Relaxed structures: Y2Rh5P2

One point defect at a time was put into Y2Rh5P2: P vacancy; H interstitial. The perfect cell has 36 atoms. Its lattice was held, and the atoms relaxed.

Y2Rh5P2 (P4/mmm), relaxed in r2SCAN+SOC:
{"group": "P4/mmm", "cell": {"a": 4.077, "c": 8.683}, "sites": [["P", "2h", 0.5, 0.5, 0.3591], ["Rh", "1c", 0.5, 0.5, 0], ["Rh", "4i", 0, 0.5, 0.2421], ["Y", "1a", 0, 0, 0], ["Y", "1b", 0, 0, 0.5]]}

A neutral P vacancy in Y2Rh5P2 (P4/mmm), 36-atom cell, relaxed in r2SCAN:
{"group": "I4mm", "cell": {"a": 8.153, "c": 17.367}, "sites": [["P", "2a", 0, 0, 0.0712], ["P", "2a", 0, 0, 0.5696], ["P", "2a", 0, 0, 0.9352], ["P", "4b", 0, 0.5, 0.0705], ["P", "4b", 0, 0.5, 0.4222], ["Rh", "2a", 0, 0, 0.2521], ["Rh", "2a", 0, 0, 0.7491], ["Rh", "4b", 0, 0.5, 0.2526], ["Rh", "8d", 0, 0.2394, 0.3721], ["Rh", "8d", 0, 0.2458, 0.8715], ["Rh", "8d", 0, 0.2496, 0.6298], ["Rh", "8d", 0, 0.2509, 0.1291], ["Y", "8c", 0.2426, 0.2426, 0.4969], ["Y", "8c", 0.2488, 0.2488, 0.2511]]}

A neutral P vacancy in Y2Rh5P2 (P4/mmm), 36-atom cell, relaxed in PBEsol:
{"group": "I4mm", "cell": {"a": 8.093, "c": 17.234}, "sites": [["P", "2a", 0, 0, 0.0707], ["P", "2a", 0, 0, 0.5674], ["P", "2a", 0, 0, 0.9351], ["P", "4b", 0, 0.5, 0.0688], ["P", "4b", 0, 0.5, 0.4248], ["Rh", "2a", 0, 0, 0.2519], ["Rh", "2a", 0, 0, 0.7491], ["Rh", "4b", 0, 0.5, 0.2526], ["Rh", "8d", 0, 0.2396, 0.3715], ["Rh", "8d", 0, 0.2466, 0.871], ["Rh", "8d", 0, 0.2494, 0.6301], ["Rh", "8d", 0, 0.2513, 0.1296], ["Y", "8c", 0.2434, 0.2434, 0.4974], ["Y", "8c", 0.249, 0.249, 0.2511]]}

A neutral P vacancy in Y2Rh5P2 (P4/mmm), 36-atom cell, relaxed in r2SCAN+SOC:
{"group": "I4mm", "cell": {"a": 8.153, "c": 17.367}, "sites": [["P", "2a", 0, 0, 0.0711], ["P", "2a", 0, 0, 0.5696], ["P", "2a", 0, 0, 0.9351], ["P", "4b", 0, 0.5, 0.0703], ["P", "4b", 0, 0.5, 0.4224], ["Rh", "2a", 0, 0, 0.2521], ["Rh", "2a", 0, 0, 0.7491], ["Rh", "4b", 0, 0.5, 0.2527], ["Rh", "8d", 0, 0.2394, 0.372], ["Rh", "8d", 0, 0.2459, 0.8715], ["Rh", "8d", 0, 0.2496, 0.6299], ["Rh", "8d", 0, 0.2509, 0.1291], ["Y", "8c", 0.2427, 0.2427, 0.4969], ["Y", "8c", 0.2488, 0.2488, 0.2511]]}

A neutral H interstitial in Y2Rh5P2 (P4/mmm), 36-atom cell, relaxed in r2SCAN:
{"group": "I4mm", "cell": {"a": 8.153, "c": 17.367}, "sites": [["H", "2a", 0, 0, 0.6212], ["P", "8c", 0.2487, 0.2487, 0.1804], ["P", "8c", 0.2498, 0.2498, 0.8202], ["Rh", "8c", 0.2497, 0.2497, 0.9996], ["Rh", "8d", 0, 0.2461, 0.6212], ["Rh", "8d", 0, 0.2507, 0.8792], ["Rh", "8d", 0, 0.2512, 0.3782], ["Rh", "8d", 0, 0.2516, 0.121], ["Y", "2a", 0, 0, 0.0001], ["Y", "2a", 0, 0, 0.2501], ["Y", "2a", 0, 0, 0.4939], ["Y", "2a", 0, 0, 0.7555], ["Y", "4b", 0, 0.5, 0.0001], ["Y", "4b", 0, 0.5, 0.25]]}

A neutral H interstitial in Y2Rh5P2 (P4/mmm), 36-atom cell, relaxed in PBEsol:
{"group": "I4mm", "cell": {"a": 8.093, "c": 17.234}, "sites": [["H", "2a", 0, 0, 0.6212], ["P", "8c", 0.2487, 0.2487, 0.1811], ["P", "8c", 0.2498, 0.2498, 0.8195], ["Rh", "8c", 0.2497, 0.2497, 0.9997], ["Rh", "8d", 0, 0.2464, 0.6206], ["Rh", "8d", 0, 0.2506, 0.8798], ["Rh", "8d", 0, 0.2512, 0.3788], ["Rh", "8d", 0, 0.2515, 0.1204], ["Y", "2a", 0, 0, 0.0001], ["Y", "2a", 0, 0, 0.25], ["Y", "2a", 0, 0, 0.494], ["Y", "2a", 0, 0, 0.7554], ["Y", "4b", 0, 0.5, 0], ["Y", "4b", 0, 0.5, 0.25]]}

A neutral H interstitial in Y2Rh5P2 (P4/mmm), 36-atom cell, relaxed in r2SCAN+SOC:
{"group": "I4mm", "cell": {"a": 8.153, "c": 17.367}, "sites": [["H", "2a", 0, 0, 0.6212], ["P", "8c", 0.2487, 0.2487, 0.1805], ["P", "8c", 0.2498, 0.2498, 0.8202], ["Rh", "8c", 0.2497, 0.2497, 0.9996], ["Rh", "8d", 0, 0.2461, 0.6212], ["Rh", "8d", 0, 0.2506, 0.8792], ["Rh", "8d", 0, 0.2512, 0.3783], ["Rh", "8d", 0, 0.2516, 0.121], ["Y", "2a", 0, 0, 0.0001], ["Y", "2a", 0, 0, 0.2501], ["Y", "2a", 0, 0, 0.4939], ["Y", "2a", 0, 0, 0.7555], ["Y", "4b", 0, 0.5, 0.0001], ["Y", "4b", 0, 0.5, 0.2499]]}
